Crystal record: InAlPSb (Pmmm)

This crystal was built from InGaAsSb (Pmmm; itself made from InSb by substitution) by replacing As by P, then replacing Ga by Al.

How was it computed?
Structure relaxed by PBEsol in the program VASP. Also run on that structure: the hybrid HSE06 (VASP). Relaxed separately: the machine-learned potential PET-OMAD-S.

Computing times, on virtual CPUs of a shared AMD EPYC server
Method | k-points | One run
PBEsol (VASP) | 8×8×11 | 1.8 min on 1 CPU
mBEEF (VASP) | 8×8×11 | 4.9 min on 1 CPU
HSE06 (VASP) | 8×8×10 | 26 min on 16 CPUs
PET-OMAD-S | n/a | under 1 s on 1 CPU
One run is the wall time to compute the 4-atom cell from scratch, at fixed geometry with those k-points, plus any analysis of its bands, orbitals and charges, which differs between methods. HSE06 (VASP) takes its exact exchange from every second k-point along each axis.

A machine-learned potential finds that this structure, once disturbed, distorts and gains at least 228 meV per atom. The formation energy's elemental references include orthorhombic P. The Fermi velocity is from interpolated bands, which at times puts it 10 to 20% too low. HSE06 tends to make a metal's bands too wide and its moments too large, so a GGA is often nearer to measurement. The density of states is a broadened average over interpolated bands, and can be 20% or more from the value at the Fermi level itself.

Where are the atoms?
Orthorhombic, Pmmm (No. 47), with a = 3.602 Å, b = 4.613 Å, c = 5.006 Å
Al 1a (0, 0, 0)
P 1g (0, 1/2, 1/2)
In 1f (1/2, 1/2, 0)
Sb 1d (1/2, 0, 1/2)

What does the calculation predict?
Property | PBEsol | HSE06 | PET-OMAD-S
Formation energy (eV/atom) | 0.261 | n/a | 0.261
Volume per atom (Å³) | 20.80 | n/a | 20.77
Density of states at E_F (states/eV per atom) | 0.50 | 0.39 | n/a
Mean Fermi velocity (10⁵ m/s) | 8.5 | 10.8 | n/a

It has no band gap in PBEsol. It has none in HSE06 either. With 10×11×14 k-points in place of 8×8×11, PBEsol gives a mean Fermi velocity of 9.3 × 10⁵ m/s. r2SCAN in the program VASP has no result, as its relaxation didn't settle in 14 steps.

What is known of its stability?
At 0 K, PET-OMAD-S finds it unstable, with imaginary vibration at the zone centre (down to 120i cm⁻¹). In PBEsol it is unstable against its elements.